Hf4ZnC2S (P-6m2)

This crystal was modelled from Hf4ZnN2S (P-6m2) by replacing N by C.

How was it computed?
The geometry is from r2SCAN (our DFT code, 500 eV cutoff) under symmetry constraints. Single-point runs followed with the hybrid HSE06 (our DFT code). Values from PBEsol (our DFT code) and the machine-learned potential MACE-MPA-0 follow a separate relaxation.

Computing times, on virtual CPUs of a shared AMD EPYC server
Method | k-points | One run
r2SCAN (our DFT code) | 13×13×3 | 66 s on 1 CPU
r2SCAN (GPAW) | 13×13×3 | not given
PBEsol (our DFT code) | 13×13×3 | 54 s on 1 CPU
MS-PBEl (VASP) | 13×13×3 | not given
HSE06 (our DFT code) | 11×11×3 | 79 s on 8 CPUs
HISS (our DFT code) | 11×11×3 | 2.1 min on 8 CPUs
MACE-MPA-0 | n/a | under 1 s on 1 CPU
One run is the wall time to compute the 8-atom cell from scratch, at fixed geometry with those k-points, plus any analysis of its bands, orbitals and charges, which differs between methods.

The formation energy's elemental references include diamond-cubic C and the S8 molecule. HSE06 tends to make a metal's bands too wide and its moments too large, so a GGA is often nearer to measurement. The density of states is a broadened average over interpolated bands, and can be 20% or more from the value at the Fermi level itself.

What does the calculation predict?
Property | Method and value
Formation energy (eV/atom) | r2SCAN gives −1.079, PBEsol gives −1.007, MACE-MPA-0 gives −0.997
Volume per atom (Å³) | r2SCAN gives 15.62, PBEsol gives 15.25, MACE-MPA-0 gives 15.78
Bulk modulus (GPa) | PBEsol gives 151, MACE-MPA-0 gives 130
Density of states at E_F (states/eV per atom) | r2SCAN gives 0.43, HSE06 gives 0.33, PBEsol gives 0.49
Shear modulus (GPa) | PBEsol gives 87, MACE-MPA-0 gives 86
Debye temperature from elasticity (K) | PBEsol gives 370, MACE-MPA-0 gives 368

It has no band gap in r2SCAN, and the states at the Fermi level are mainly Hf d. It has none in HSE06 or HISS either.

What is known of its stability?
At 0 K, PBEsol finds an imaginary vibration in a supercell of 400 atoms, which may only come from too few k-points.

Where are the atoms?
The crystal is hexagonal, P-6m2 (No. 187), with a = 3.321 Å, c = 13.082 Å. Its sites are C 2h (1/3, 2/3, 0.2675); S 1b (0, 0, 1/2); Zn 1e (2/3, 1/3, 0); Hf 2i (2/3, 1/3, 0.3608), 2g (0, 0, 0.1729).